Relaxed structures: C6H4BrNO

Hydrostatic pressure was applied to C6H4BrNO. The atoms and the lattice relaxed at each pressure.

C6H4BrNO (P21/c), relaxed in HSE06+D3 (VASP):
{"group": "P2_1/c", "cell": {"a": 15.061, "b": 6.241, "c": 6.934, "beta": 96.91}, "sites": [["Br", "4e", 0.4151, 0.5839, 0.6707], ["C", "4e", 0.0766, 0.647, 0.6509], ["C", "4e", 0.1599, 0.5063, 0.1382], ["C", "4e", 0.16, 0.7282, 0.1478], ["C", "4e", 0.2412, 0.0982, 0.6387], ["C", "4e", 0.3106, 0.7437, 0.1567], ["C", "4e", 0.3189, 0.5218, 0.1478], ["H", "4e", 0.0863, 0.0269, 0.1691], ["H", "4e", 0.0972, 0.0792, 0.6319], ["H", "4e", 0.2443, 0.2282, 0.1332], ["H", "4e", 0.3835, 0.0532, 0.6478], ["N", "4e", 0.2349, 0.654, 0.6571], ["O", "4e", 0.0028, 0.7273, 0.6357]]}

C6H4BrNO (P21/c), relaxed in rVV10 (our DFT code):
{"group": "P2_1/c", "cell": {"a": 14.95, "b": 6.18, "c": 6.655, "beta": 97.77}, "sites": [["Br", "4e", 0.4219, 0.5806, 0.6757], ["C", "4e", 0.0769, 0.6442, 0.6493], ["C", "4e", 0.1604, 0.5012, 0.1353], ["C", "4e", 0.1607, 0.7272, 0.1462], ["C", "4e", 0.2429, 0.1059, 0.6368], ["C", "4e", 0.3141, 0.7408, 0.1582], ["C", "4e", 0.3223, 0.5152, 0.1484], ["H", "4e", 0.0876, 0.0328, 0.1666], ["H", "4e", 0.0967, 0.0854, 0.6274], ["H", "4e", 0.2456, 0.2177, 0.1307], ["H", "4e", 0.3877, 0.0623, 0.6492], ["N", "4e", 0.2376, 0.6537, 0.6576], ["O", "4e", 0.0012, 0.7241, 0.6348]]}

C6H4BrNO (P21/c), relaxed in r2SCAN+D3(BJ) (our DFT code):
{"group": "P2_1/c", "cell": {"a": 15.011, "b": 6.196, "c": 6.648, "beta": 97.42}, "sites": [["Br", "4e", 0.4185, 0.5835, 0.6762], ["C", "4e", 0.0777, 0.6443, 0.6484], ["C", "4e", 0.1604, 0.5043, 0.1352], ["C", "4e", 0.161, 0.7282, 0.1459], ["C", "4e", 0.2421, 0.102, 0.6375], ["C", "4e", 0.3124, 0.7417, 0.1587], ["C", "4e", 0.3207, 0.518, 0.1498], ["H", "4e", 0.0883, 0.0313, 0.1641], ["H", "4e", 0.0972, 0.081, 0.6266], ["H", "4e", 0.2449, 0.2232, 0.1314], ["H", "4e", 0.3855, 0.0582, 0.6517], ["N", "4e", 0.2367, 0.6537, 0.6574], ["O", "4e", 0.0035, 0.7239, 0.6354]]}

C6H4BrNO (P21/c), relaxed in r2SCAN+D3(BJ)-ATM (our DFT code):
{"group": "P2_1/c", "cell": {"a": 15.042, "b": 6.217, "c": 6.684, "beta": 97.24}, "sites": [["Br", "4e", 0.4179, 0.5835, 0.6766], ["C", "4e", 0.0777, 0.6443, 0.648], ["C", "4e", 0.1604, 0.5056, 0.1357], ["C", "4e", 0.1609, 0.7288, 0.146], ["C", "4e", 0.2419, 0.1002, 0.6386], ["C", "4e", 0.312, 0.7424, 0.1594], ["C", "4e", 0.3203, 0.5195, 0.1509], ["H", "4e", 0.0881, 0.0307, 0.1636], ["H", "4e", 0.0973, 0.0795, 0.6271], ["H", "4e", 0.2448, 0.2255, 0.1327], ["H", "4e", 0.385, 0.0564, 0.6533], ["N", "4e", 0.2364, 0.6534, 0.6577], ["O", "4e", 0.0036, 0.7239, 0.6347]]}

C6H4BrNO (P21/c), at 2 GPa, relaxed in HSE06+D3 (VASP):
{"group": "P2_1/c", "cell": {"a": 14.773, "b": 6.026, "c": 6.379, "beta": 98.04}, "sites": [["Br", "4e", 0.4228, 0.5824, 0.6989], ["C", "4e", 0.0783, 0.6457, 0.6542], ["C", "4e", 0.1621, 0.006, 0.6467], ["C", "4e", 0.1628, 0.7234, 0.1558], ["C", "4e", 0.245, 0.1151, 0.6536], ["C", "4e", 0.3167, 0.7373, 0.1764], ["C", "4e", 0.3247, 0.5077, 0.1691], ["H", "4e", 0.0885, 0.0341, 0.1717], ["H", "4e", 0.0977, 0.0929, 0.636], ["H", "4e", 0.2477, 0.2053, 0.1489], ["H", "4e", 0.3904, 0.0722, 0.6746], ["N", "4e", 0.2395, 0.6562, 0.6704], ["O", "4e", 0.0027, 0.7279, 0.6363]]}

C6H4BrNO (P21/c), at 2 GPa, relaxed in rVV10 (our DFT code):
{"group": "P2_1/c", "cell": {"a": 14.771, "b": 6.009, "c": 6.244, "beta": 98.44}, "sites": [["Br", "4e", 0.426, 0.5768, 0.6953], ["C", "4e", 0.0779, 0.6444, 0.6515], ["C", "4e", 0.1621, 0.0093, 0.6418], ["C", "4e", 0.1624, 0.7227, 0.1513], ["C", "4e", 0.2457, 0.119, 0.6473], ["C", "4e", 0.3178, 0.7366, 0.1708], ["C", "4e", 0.3263, 0.505, 0.1625], ["H", "4e", 0.0888, 0.0373, 0.1667], ["H", "4e", 0.0975, 0.0977, 0.6323], ["H", "4e", 0.2484, 0.1996, 0.142], ["H", "4e", 0.3923, 0.0756, 0.6667], ["N", "4e", 0.2402, 0.6554, 0.6656], ["O", "4e", 0.0013, 0.7265, 0.6376]]}

C6H4BrNO (P21/c), at 2 GPa, relaxed in r2SCAN+D3(BJ) (our DFT code):
{"group": "P2_1/c", "cell": {"a": 14.77, "b": 5.998, "c": 6.203, "beta": 97.99}, "sites": [["Br", "4e", 0.424, 0.5785, 0.7039], ["C", "4e", 0.0786, 0.6441, 0.6512], ["C", "4e", 0.1625, 0.0075, 0.6449], ["C", "4e", 0.163, 0.7235, 0.1538], ["C", "4e", 0.2458, 0.1168, 0.6545], ["C", "4e", 0.3172, 0.7376, 0.1785], ["C", "4e", 0.3258, 0.5068, 0.1724], ["H", "4e", 0.0894, 0.037, 0.1655], ["H", "4e", 0.0981, 0.0949, 0.6325], ["H", "4e", 0.2487, 0.2027, 0.1501], ["H", "4e", 0.3916, 0.0729, 0.6806], ["N", "4e", 0.24, 0.6551, 0.67], ["O", "4e", 0.0031, 0.7263, 0.6365]]}

C6H4BrNO (P21/c), at 2 GPa, relaxed in r2SCAN+D3(BJ)-ATM (our DFT code):
{"group": "P2_1/c", "cell": {"a": 14.786, "b": 6.008, "c": 6.227, "beta": 97.98}, "sites": [["Br", "4e", 0.4237, 0.5788, 0.7023], ["C", "4e", 0.0787, 0.6443, 0.6516], ["C", "4e", 0.1625, 0.007, 0.6448], ["C", "4e", 0.163, 0.7237, 0.1539], ["C", "4e", 0.2457, 0.1161, 0.6537], ["C", "4e", 0.317, 0.7378, 0.1774], ["C", "4e", 0.3256, 0.5073, 0.171], ["H", "4e", 0.0894, 0.0364, 0.1666], ["H", "4e", 0.0982, 0.0944, 0.6329], ["H", "4e", 0.2486, 0.2037, 0.1492], ["H", "4e", 0.3914, 0.0722, 0.6787], ["N", "4e", 0.2399, 0.6551, 0.6696], ["O", "4e", 0.0032, 0.7264, 0.636]]}

C6H4BrNO (P21/c), at 4 GPa, relaxed in HSE06+D3 (VASP):
{"group": "P2_1/c", "cell": {"a": 14.604, "b": 5.91, "c": 6.1, "beta": 97.93}, "sites": [["Br", "4e", 0.426, 0.5803, 0.7094], ["C", "4e", 0.0787, 0.6456, 0.6536], ["C", "4e", 0.163, 0.0133, 0.649], ["C", "4e", 0.1638, 0.7202, 0.1576], ["C", "4e", 0.2469, 0.1243, 0.6599], ["C", "4e", 0.3195, 0.7341, 0.1838], ["C", "4e", 0.3276, 0.5002, 0.1782], ["H", "4e", 0.0891, 0.0374, 0.1704], ["H", "4e", 0.0978, 0.1013, 0.6359], ["H", "4e", 0.2496, 0.1927, 0.1565], ["H", "4e", 0.3939, 0.082, 0.687], ["N", "4e", 0.2414, 0.6577, 0.6744], ["O", "4e", 0.0022, 0.729, 0.6349]]}

C6H4BrNO (P21/c), at 4 GPa, relaxed in rVV10 (our DFT code):
{"group": "P2_1/c", "cell": {"a": 14.66, "b": 5.91, "c": 6.014, "beta": 98.61}, "sites": [["Br", "4e", 0.428, 0.5735, 0.7109], ["C", "4e", 0.0782, 0.6427, 0.6539], ["C", "4e", 0.1625, 0.0142, 0.6471], ["C", "4e", 0.1629, 0.7214, 0.1561], ["C", "4e", 0.2469, 0.1257, 0.6575], ["C", "4e", 0.3196, 0.7349, 0.1826], ["C", "4e", 0.3281, 0.0005, 0.6766], ["H", "4e", 0.0895, 0.0416, 0.1705], ["H", "4e", 0.0972, 0.1033, 0.6347], ["H", "4e", 0.2495, 0.19, 0.1533], ["H", "4e", 0.3946, 0.0835, 0.6854], ["N", "4e", 0.2414, 0.6556, 0.6733], ["O", "4e", 0.0009, 0.7256, 0.6369]]}

C6H4BrNO (P21/c), at 4 GPa, relaxed in r2SCAN+D3(BJ) (our DFT code):
{"group": "P2_1/c", "cell": {"a": 14.625, "b": 5.89, "c": 5.975, "beta": 98.31}, "sites": [["Br", "4e", 0.4266, 0.5761, 0.7136], ["C", "4e", 0.079, 0.6427, 0.6532], ["C", "4e", 0.1629, 0.0133, 0.6473], ["C", "4e", 0.1636, 0.7216, 0.1564], ["C", "4e", 0.2469, 0.1246, 0.6595], ["C", "4e", 0.3194, 0.7351, 0.1851], ["C", "4e", 0.3279, 0.5003, 0.18], ["H", "4e", 0.0903, 0.0412, 0.1685], ["H", "4e", 0.0977, 0.1015, 0.6334], ["H", "4e", 0.2497, 0.1917, 0.1557], ["H", "4e", 0.3941, 0.0819, 0.6906], ["N", "4e", 0.2415, 0.6559, 0.6744], ["O", "4e", 0.0025, 0.7255, 0.6374]]}

C6H4BrNO (P21/c), at 4 GPa, relaxed in r2SCAN+D3(BJ)-ATM (our DFT code):
{"group": "P2_1/c", "cell": {"a": 14.634, "b": 5.899, "c": 5.991, "beta": 98.12}, "sites": [["Br", "4e", 0.4264, 0.5764, 0.7122], ["C", "4e", 0.079, 0.6432, 0.6529], ["C", "4e", 0.163, 0.0131, 0.6476], ["C", "4e", 0.1636, 0.7214, 0.1565], ["C", "4e", 0.247, 0.1242, 0.6594], ["C", "4e", 0.3193, 0.7351, 0.1845], ["C", "4e", 0.3278, 0.5007, 0.1793], ["H", "4e", 0.0902, 0.0405, 0.1681], ["H", "4e", 0.0979, 0.1014, 0.634], ["H", "4e", 0.2498, 0.1924, 0.1557], ["H", "4e", 0.394, 0.0812, 0.6893], ["N", "4e", 0.2414, 0.656, 0.6741], ["O", "4e", 0.0027, 0.7261, 0.6365]]}

C6H4BrNO (P21/c), at 6 GPa, relaxed in HSE06+D3 (VASP):
{"group": "P2_1/c", "cell": {"a": 14.488, "b": 5.829, "c": 5.914, "beta": 98.35}, "sites": [["Br", "4e", 0.4281, 0.579, 0.7118], ["C", "4e", 0.0791, 0.6437, 0.654], ["C", "4e", 0.1631, 0.0173, 0.6475], ["C", "4e", 0.1642, 0.7191, 0.1562], ["C", "4e", 0.2476, 0.1299, 0.6587], ["C", "4e", 0.3212, 0.7321, 0.1838], ["C", "4e", 0.3291, 0.0047, 0.6781], ["H", "4e", 0.0902, 0.0415, 0.1686], ["H", "4e", 0.0972, 0.1057, 0.6348], ["H", "4e", 0.2501, 0.1846, 0.1552], ["H", "4e", 0.3957, 0.089, 0.6877], ["N", "4e", 0.2426, 0.6581, 0.6735], ["O", "4e", 0.002, 0.7274, 0.639]]}

C6H4BrNO (P21/c), at 6 GPa, relaxed in rVV10 (our DFT code):
{"group": "P2_1/c", "cell": {"a": 14.563, "b": 5.839, "c": 5.858, "beta": 98.92}, "sites": [["Br", "4e", 0.4296, 0.5721, 0.7136], ["C", "4e", 0.0786, 0.6413, 0.6542], ["C", "4e", 0.1626, 0.0178, 0.6468], ["C", "4e", 0.1633, 0.7203, 0.1553], ["C", "4e", 0.2474, 0.1309, 0.6578], ["C", "4e", 0.321, 0.733, 0.1831], ["C", "4e", 0.3293, 0.0051, 0.6776], ["H", "4e", 0.0902, 0.0449, 0.169], ["H", "4e", 0.0967, 0.1071, 0.635], ["H", "4e", 0.2498, 0.1827, 0.1543], ["H", "4e", 0.3959, 0.0901, 0.6872], ["N", "4e", 0.2424, 0.6562, 0.6727], ["O", "4e", 0.0009, 0.7248, 0.64]]}

C6H4BrNO (P21/c), at 6 GPa, relaxed in r2SCAN+D3(BJ) (our DFT code):
{"group": "P2_1/c", "cell": {"a": 14.514, "b": 5.816, "c": 5.817, "beta": 98.52}, "sites": [["Br", "4e", 0.4284, 0.5746, 0.7155], ["C", "4e", 0.0792, 0.6412, 0.6534], ["C", "4e", 0.1629, 0.017, 0.6468], ["C", "4e", 0.1639, 0.7204, 0.1556], ["C", "4e", 0.2475, 0.1299, 0.6596], ["C", "4e", 0.3209, 0.7331, 0.1853], ["C", "4e", 0.3292, 0.0044, 0.6806], ["H", "4e", 0.091, 0.0447, 0.1677], ["H", "4e", 0.0971, 0.1054, 0.6333], ["H", "4e", 0.25, 0.1841, 0.1563], ["H", "4e", 0.3957, 0.0887, 0.692], ["N", "4e", 0.2425, 0.6564, 0.6737], ["O", "4e", 0.0022, 0.7244, 0.6397]]}

C6H4BrNO (P21/c), at 6 GPa, relaxed in r2SCAN+D3(BJ)-ATM (our DFT code):
{"group": "P2_1/c", "cell": {"a": 14.52, "b": 5.823, "c": 5.833, "beta": 98.29}, "sites": [["Br", "4e", 0.4282, 0.5747, 0.7145], ["C", "4e", 0.0793, 0.642, 0.6533], ["C", "4e", 0.1631, 0.0171, 0.6475], ["C", "4e", 0.1641, 0.7199, 0.1562], ["C", "4e", 0.2476, 0.1299, 0.6597], ["C", "4e", 0.3208, 0.733, 0.1852], ["C", "4e", 0.3292, 0.0042, 0.6803], ["H", "4e", 0.0908, 0.0437, 0.1678], ["H", "4e", 0.0974, 0.1056, 0.6341], ["H", "4e", 0.2502, 0.1843, 0.1563], ["H", "4e", 0.3957, 0.0882, 0.6909], ["N", "4e", 0.2425, 0.6568, 0.6741], ["O", "4e", 0.0024, 0.7256, 0.6384]]}
